Computed properties of Ba3SrIr8Cu2Sb6 (Fmm2)

Ba3SrIr8Cu2Sb6 was modelled from Sr2Rh4CuSb3 (P-4m2) by replacing Rh by Ir, then replacing 75% of the Sr by Ba in an ordered pattern.

How was it computed?
Structure relaxed by r2SCAN in the program VASP. Relaxed separately: PBEsol (VASP) and the machine-learned potential PET-OMat-S.

Computing times, on virtual CPUs of a shared Intel Xeon server
Method | k-points | One run
r2SCAN (VASP) | 5×5×5 | 8.7 min on 16 CPUs
PBEsol (VASP) | 5×5×5 | 3.3 min on 12 CPUs
PET-OMat-S | n/a | under 1 s on 1 CPU
One run is the wall time to compute the 20-atom cell from scratch, at fixed geometry with those k-points, plus any analysis of its bands, orbitals and charges, which differs between methods.

The density of states is a broadened average over interpolated bands, and can be 20% or more from the value at the Fermi level itself.

Where are the atoms?
Orthorhombic, Fmm2 (No. 42), with a = 8.849 Å, b = 8.897 Å, c = 22.045 Å
Cu 8c (0, 0.246, 0.4990)
Ba 8b (1/4, 1/4, 0.1187), 4a (0, 0, 0.8812)
Sr 4a (0, 0, 0.3796)
Ir 8d (0.246, 0, 0.2510), 8c (0, 0.245, 0.2510), 8b (1/4, 1/4, 0.4367), 4a (0, 0, 0.0598), 4a (0, 0, 0.5654)
Sb 8d (0.245, 0, 0.4987), 8b (1/4, 1/4, 0.3176), 4a (0, 0, 0.1818), 4a (0, 0, 0.6866)

What does the calculation predict?
Property | r2SCAN | PBEsol | PET-OMat-S
Formation energy (eV/atom) | −0.465 | −0.366 | −0.349
Volume per atom (Å³) | 21.69 | 21.19 | 22.12
Bulk modulus (GPa) | n/a | n/a | 105
Density of states within 0.4 eV of E_F (states/eV per atom) | 0.54 | 0.56 | n/a

It has no band gap in r2SCAN, and the states at the Fermi level are mainly Ir d.

What is known of its stability?
At 0 K, PET-OMat-S finds no imaginary vibration in a supercell of 80 atoms.